Crystal record: Sr2BaPbS4 (P2/m)

Sr2BaPbS4 was built from Sr2CaPbS4 (P2/m) by replacing Ca by Ba.

How was it computed?
r2SCAN: meta-GGA DFT (our DFT code), gave the structure
HSE06: hybrid DFT (our DFT code), at the r2SCAN geometry
PBEsol: plane-wave DFT (our DFT code), relaxed for itself

Computing times, on virtual CPUs of a shared AMD EPYC server
Method | k-points | One run
r2SCAN (our DFT code) | 4×7×4 | 74 s on 1 CPU
PBEsol (our DFT code) | 4×7×4 | 44 s on 1 CPU
mBEEF (VASP) | 4×7×4 | not given
GLLB-SC (GPAW) | 4×7×4 | not given
HSE06 (our DFT code) | 2×4×2 | 47 s on 1 CPU
DD-r2SCANH (our DFT code) | 2×4×2 | 83 s on 1 CPU
RPA@r2SCAN (VASP) | n/a | not given
One run is the wall time to compute the 8-atom cell from scratch, at fixed geometry with those k-points, plus any analysis of its bands, orbitals and charges, which differs between methods. One run of DD-r2SCANH (our DFT code) leaves out the run for its permittivity. The RPA's time for a cell covers about twenty starts of its program, on the primitive cell and several k-meshes, which count as one run.

Spin-orbit coupling is left out of the properties listed below, though the crystal holds Pb. The formation energy's elemental references include the S8 molecule.

Where are the atoms?
The crystal is monoclinic, P2/m (No. 10), with a = 7.482 Å, b = 4.331 Å, c = 7.530 Å, β = 109.4°. Its sites are S 2m (0.741, 0, 0.239), 2n (0.253, 1/2, 0.243); Ba 1f (0, 1/2, 1/2); Sr 1a (0, 0, 0), 1e (1/2, 1/2, 0); Pb 1g (1/2, 0, 1/2). Ba has 6 S at 3.12 to 3.13 Å; Sr has 6 S at 3.00 to 3.06 Å; Pb has 6 S at 3.08 Å.

What does the calculation predict?
Property | Method and value
Band gap (eV) | r2SCAN gives 2.80, HSE06 gives 3.17, PBEsol gives 2.23
Formation energy (eV/atom) | r2SCAN gives −2.013, PBEsol gives −1.773
Volume per atom (Å³) | r2SCAN gives 28.78, PBEsol gives 27.69
Mean static permittivity | PBEsol gives 24.2
Bulk modulus (GPa) | PBEsol gives 53
Harmonic-mean electron mass (m_e) | PBEsol gives 0.459

In r2SCAN the gap is indirect; the valence edge is mainly S p; the conduction edge is mainly Sr d and Ba d. GLLB-SC in the program GPAW disagrees on the band gap, giving 4.24 eV.

What is known of its stability?
At 0 K, r2SCAN finds no imaginary vibration at the zone centre. The RPA's numerical error is about 5 meV per atom in a crystal with a clear gap and 15 in one without, or at times three times that, so it doesn't resolve smaller differences. In RPA@r2SCAN (VASP), at the r2SCAN geometry, this crystal's formation energy from the elements is −2.059 eV/atom.